Relaxed structures: WRu3Ge4

In WRu3Ge4, every Ge atom was replaced by C or Si. Each began in the structure of WRu3Ge4, and the atoms and the lattice relaxed within its symmetry.

WRu3Ge4 (R3), relaxed in optB88-vdW (VASP):
{"group": "R3", "cell": {"a": 7.012, "c": 8.531}, "sites": [["Ge", "3a", 0, 0, 0.0822], ["Ge", "9b", 0.1048, 0.7085, 0.3058], ["Ru", "9b", 0.0049, 0.2599, 0.8739], ["W", "3a", 0, 0, 0.3788]]}

WRu3Ge4 (R3), relaxed in mBEEF (VASP):
{"group": "R3", "cell": {"a": 6.852, "c": 8.369}, "sites": [["Ge", "3a", 0, 0, 0.0849], ["Ge", "9b", 0.1038, 0.7053, 0.3068], ["Ru", "9b", 0.0089, 0.262, 0.8715], ["W", "3a", 0, 0, 0.3803]]}

WRu3Ge4 (R3), relaxed in r2SCAN+D3(BJ) (our DFT code):
{"group": "R3", "cell": {"a": 6.886, "c": 8.395}, "sites": [["Ge", "3a", 0, 0, 0.0832], ["Ge", "9b", 0.1047, 0.7068, 0.3057], ["Ru", "9b", 0.0086, 0.2612, 0.873], ["W", "3a", 0, 0, 0.3809]]}

WRu3Ge4 (R3), relaxed in HSE06 (our DFT code):
{"group": "R3", "cell": {"a": 6.889, "c": 8.405}, "sites": [["Ge", "3a", 0, 0, 0.083], ["Ge", "9b", 0.105, 0.7069, 0.3056], ["Ru", "9b", 0.0062, 0.2604, 0.8736], ["W", "3a", 0, 0, 0.3793]]}

WRu3Ge4 (R3), relaxed in LDA (SIESTA):
{"group": "R3", "cell": {"a": 6.869, "c": 8.366}, "sites": [["Ge", "3a", 0, 0, 0.0832], ["Ge", "9b", 0.1038, 0.7061, 0.3059], ["Ru", "9b", 0.0102, 0.2626, 0.8725], ["W", "3a", 0, 0, 0.3815]]}

WRu3C4 (R3m), relaxed in PBEsol (our DFT code):
{"group": "R3m", "cell": {"a": 6.77, "c": 6.827}, "sites": [["C", "3a", 0, 0, 0.9872], ["C", "9b", 0.1706, 0.3412, 0.3039], ["Ru", "9b", 0.1701, 0.3401, 0.6018], ["W", "3a", 0, 0, 0.2955]]}

WRu3C4 (R3m), relaxed in optB88-vdW (VASP):
{"group": "R3m", "cell": {"a": 6.806, "c": 7.101}, "sites": [["C", "3a", 0, 0, 0.9901], ["C", "9b", 0.1702, 0.3403, 0.3092], ["Ru", "9b", 0.1691, 0.3382, 0.5978], ["W", "3a", 0, 0, 0.289]]}

WRu3C4 (R3m), relaxed in mBEEF (VASP):
{"group": "R3m", "cell": {"a": 6.699, "c": 7.208}, "sites": [["C", "3a", 0, 0, 0.9927], ["C", "9b", 0.17, 0.3399, 0.3141], ["Ru", "9b", 0.1683, 0.3365, 0.5937], ["W", "3a", 0, 0, 0.2839]]}

WRu3C4 (R3m), relaxed in r2SCAN+D3(BJ) (our DFT code):
{"group": "R3m", "cell": {"a": 6.716, "c": 7.12}, "sites": [["C", "3a", 0, 0, 0.9908], ["C", "9b", 0.1702, 0.3405, 0.3118], ["Ru", "9b", 0.1688, 0.3375, 0.5958], ["W", "3a", 0, 0, 0.2862]]}

WRu3C4 (R3m), relaxed in HSE06 (our DFT code):
{"group": "R3m", "cell": {"a": 6.705, "c": 7.035}, "sites": [["C", "3a", 0, 0, 0.9887], ["C", "9b", 0.1703, 0.3406, 0.3091], ["Ru", "9b", 0.1694, 0.3388, 0.5975], ["W", "3a", 0, 0, 0.2914]]}

WRu3C4 (R3m), relaxed in LDA (SIESTA) (doubtful: it relaxed to a cell whose proportions differ from the given one's by over 8%):
{"group": "R3m", "cell": {"a": 6.772, "c": 6.753}, "sites": [["C", "3a", 0, 0, 0.9865], ["C", "9b", 0.1704, 0.3409, 0.3026], ["Ru", "9b", 0.1701, 0.3401, 0.6031], ["W", "3a", 0, 0, 0.2964]]}

WRu3Si4 (R3), relaxed in PBEsol (our DFT code):
{"group": "R3", "cell": {"a": 6.682, "c": 8.2}, "sites": [["Ru", "9b", 0.0133, 0.262, 0.8717], ["Si", "3a", 0, 0, 0.084], ["Si", "9b", 0.1076, 0.7044, 0.3058], ["W", "3a", 0, 0, 0.3833]]}

WRu3Si4 (R3), relaxed in optB88-vdW (VASP):
{"group": "R3", "cell": {"a": 6.778, "c": 8.298}, "sites": [["Ru", "9b", 0.0082, 0.259, 0.8731], ["Si", "3a", 0, 0, 0.0831], ["Si", "9b", 0.1081, 0.707, 0.3057], ["W", "3a", 0, 0, 0.3807]]}

WRu3Si4 (R3), relaxed in mBEEF (VASP):
{"group": "R3", "cell": {"a": 6.649, "c": 8.162}, "sites": [["Ru", "9b", 0.0144, 0.2621, 0.8716], ["Si", "3a", 0, 0, 0.0848], ["Si", "9b", 0.108, 0.7046, 0.3055], ["W", "3a", 0, 0, 0.3841]]}

WRu3Si4 (R3), relaxed in r2SCAN+D3(BJ) (our DFT code):
{"group": "R3", "cell": {"a": 6.668, "c": 8.191}, "sites": [["Ru", "9b", 0.0131, 0.2617, 0.8718], ["Si", "3a", 0, 0, 0.084], ["Si", "9b", 0.1084, 0.7044, 0.3059], ["W", "3a", 0, 0, 0.3828]]}

WRu3Si4 (R3), relaxed in HSE06 (our DFT code):
{"group": "R3", "cell": {"a": 6.679, "c": 8.197}, "sites": [["Ru", "9b", 0.0093, 0.2601, 0.8727], ["Si", "3a", 0, 0, 0.0837], ["Si", "9b", 0.1085, 0.705, 0.3059], ["W", "3a", 0, 0, 0.3806]]}

WRu3Si4 (R3), held on the lattice of WRu3Ge4, relaxed in r2SCAN (our DFT code):
{"group": "R3", "cell": {"a": 6.92, "c": 8.435}, "sites": [["Ru", "9b", 0.0787, 0.41, 0.5423], ["Si", "3a", 0, 0, 0.0804], ["Si", "9b", 0.1113, 0.7109, 0.3057], ["W", "3a", 0, 0, 0.3756]]}

WRu3Si4 (R3), held on the lattice of WRu3Ge4, relaxed in PBEsol (our DFT code):
{"group": "R3", "cell": {"a": 6.887, "c": 8.394}, "sites": [["Ru", "9b", 0.0023, 0.257, 0.8746], ["Si", "3a", 0, 0, 0.0812], ["Si", "9b", 0.1095, 0.709, 0.3057], ["W", "3a", 0, 0, 0.378]]}

WRu3Si4 (R3), held on the lattice of WRu3Ge4, relaxed in optB88-vdW (VASP):
{"group": "R3", "cell": {"a": 7.012, "c": 8.531}, "sites": [["Ru", "9b", 0.0814, 0.4072, 0.5439], ["Si", "3a", 0, 0, 0.0792], ["Si", "9b", 0.1116, 0.714, 0.3054], ["W", "3a", 0, 0, 0.3731]]}

WRu3Si4 (R3), held on the lattice of WRu3Ge4, relaxed in mBEEF (VASP):
{"group": "R3", "cell": {"a": 6.852, "c": 8.367}, "sites": [["Ru", "9b", 0.0025, 0.2566, 0.8744], ["Si", "3a", 0, 0, 0.082], ["Si", "9b", 0.1102, 0.7093, 0.3054], ["W", "3a", 0, 0, 0.3784]]}

WRu3Si4 (R3), held on the lattice of WRu3Ge4, relaxed in r2SCAN+D3(BJ) (our DFT code):
{"group": "R3", "cell": {"a": 6.886, "c": 8.395}, "sites": [["Ru", "9b", 0.0007, 0.2559, 0.875], ["Si", "3a", 0, 0, 0.081], ["Si", "9b", 0.1105, 0.7096, 0.3057], ["W", "3a", 0, 0, 0.3769]]}

WRu3Si4 (R3), held on the lattice of WRu3Ge4, relaxed in HSE06 (our DFT code):
{"group": "R3", "cell": {"a": 6.888, "c": 8.405}, "sites": [["Ru", "9b", 0.0784, 0.409, 0.5425], ["Si", "3a", 0, 0, 0.0807], ["Si", "9b", 0.111, 0.7099, 0.3057], ["W", "3a", 0, 0, 0.3748]]}

WRu3Si4 (R3), held on the lattice of WRu3Ge4, relaxed in LDA (SIESTA):
{"group": "R3", "cell": {"a": 6.869, "c": 8.366}, "sites": [["Ru", "9b", 0.0022, 0.2568, 0.8746], ["Si", "3a", 0, 0, 0.0814], ["Si", "9b", 0.109, 0.7093, 0.3057], ["W", "3a", 0, 0, 0.3776]]}
